Crystal record: Ta3NbS10 (Cm)

This crystal was derived from Ta3NbO10 (Cm; itself made from Ta2O5 by substitution) by replacing O by S.

Method
We optimised the atoms and lattice with plane-wave PBEsol in VASP, keeping the symmetry.

Computing times, on virtual CPUs of a shared server
Method | k-points | One run
PBEsol (VASP) | 4×4×3 | 3.3 min on 4 CPUs
SCAN (VASP) | 4×4×3 | 6.3 min on 4 CPUs
One run is the wall time to compute the 14-atom cell from scratch, at fixed geometry with those k-points, plus any analysis of its bands, orbitals and charges, which differs between methods.

A machine-learned potential finds that this structure, once disturbed, distorts and gains at least 109 meV per atom. The formation energy's elemental references include the S8 molecule.

Properties
Method | Formation energy (eV/atom) | Volume per atom (Å³)
PBEsol | −0.646 | 23.87

It has no band gap in PBEsol. The machine-learned potential MACE-MPA-0 has no result, as its cell changes shape by over a third as it relaxes.

Structure
The crystal is monoclinic (Cm). Its primitive cell in POSCAR format:
Ta3NbS10
1.0
1.3644 -4.7168 4.6529
1.3644 4.7168 4.6529
-7.6824 0 -0.2356
S Nb Ta
10 1 3
Direct
0.3339 0.8282 0.8299
0.1662 0.6709 0.1695
0.3336 0.3336 0.8468
0.6716 0.6716 0.1791
0.0103 0.0103 0.4964
0.8282 0.3339 0.8299
0.6709 0.1662 0.1695
0.8306 0.8306 0.8245
0.1649 0.1649 0.1525
0.4902 0.4902 0.5031
0.5797 0.5797 0.8344
0.0746 0.0746 0.8065
0.9183 0.9183 0.1646
0.427 0.427 0.1934

Ta has 6 S at 2.27 to 2.53 Å; Nb has 6 S at 2.33 to 2.52 Å.